Computed properties of SrMg3Pd2 (P6/mmm)

SrMg3Pd2 was built from SrMg3Ag2 (P6/mmm) by replacing Ag by Pd.

r2SCAN: meta-GGA DFT (our DFT code), gave the structure
PBEsol: plane-wave DFT (our DFT code), relaxed for itself

Computing times, on virtual CPUs of a shared Intel Xeon server
Method | k-points | One run
r2SCAN (our DFT code) | 7×7×8 | 56 s on 1 CPU
PBEsol (our DFT code) | 7×7×8 | 38 s on 1 CPU
TPSS (VASP) | 7×7×8 | not given
OFR2 (VASP) | 7×7×8 | not given
HSE06 (our DFT code) | 6×6×7 | 87 s on 4 CPUs
HSE12 (our DFT code) | 6×6×7 | 2.2 min on 4 CPUs
One run is the wall time to compute the 6-atom cell from scratch, at fixed geometry with those k-points, plus any analysis of its bands, orbitals and charges, which differs between methods.

A machine-learned potential finds that this structure, once disturbed, distorts and gains at least 10 meV per atom. The plasma energy is the unscreened one, from the bands' slopes on the Fermi surface, which was sampled on a fine grid of its own, and not on the k-mesh. It is not the plasmon's energy, which is shifted by transitions between bands. Among metals that have been measured, Drude fits to optical data mostly come within 10% of such values for simple and noble metals. They are up to about 40% lower for transition metals and their compounds, and lower still for strongly correlated ones. The mean over directions is a root mean square. The product ρλ of resistivity and mean free path follows from the Fermi surface alone, which was sampled on a fine grid of its own, and not on the k-mesh. It assumes one mean free path λ for all electrons, and gives neither ρ nor λ by itself. The smaller it is, the less resistivity a thin film's or wire's surfaces add. As a guide to real films it is rough: among metals that have been measured, fits to resistivity against thickness match it for some, and are larger for most, at times tenfold. The mean over directions is a harmonic one, and can be far from the value in any one direction: here the values in the basal plane and along c differ by a factor of up to 1.8.

Formation energy (eV/atom): r2SCAN gives −0.497, PBEsol gives −0.476
Volume per atom (Å³): r2SCAN gives 21.96, PBEsol gives 21.47
Drude plasma energy (mean over directions), in eV: r2SCAN gives 5.69, PBEsol gives 5.42
Resistivity times mean free path, ρλ (mean over directions), in 10⁻¹⁶ Ω m²: r2SCAN gives 12.8, PBEsol gives 13.6

It has no band gap in r2SCAN. It has none in HSE06 or HSE12 either.

At 0 K, PBEsol finds no imaginary vibration at the zone centre, though the machine-learned potential PET-OMat-S finds it unstable, with imaginary vibration in a supercell of 48 atoms (down to 41i cm⁻¹).

The crystal is hexagonal (P6/mmm). Its primitive cell in fractional coordinates:
a, b, c = 5.997, 5.997, 4.231 Å; α, β, γ = 90°, 90°, 120°
Mg 0.5 0 0.5
Mg 0.5 0.5 0.5
Mg 0 0.5 0.5
Sr 0 0 0
Pd 0.3333 0.6667 0
Pd 0.6667 0.3333 0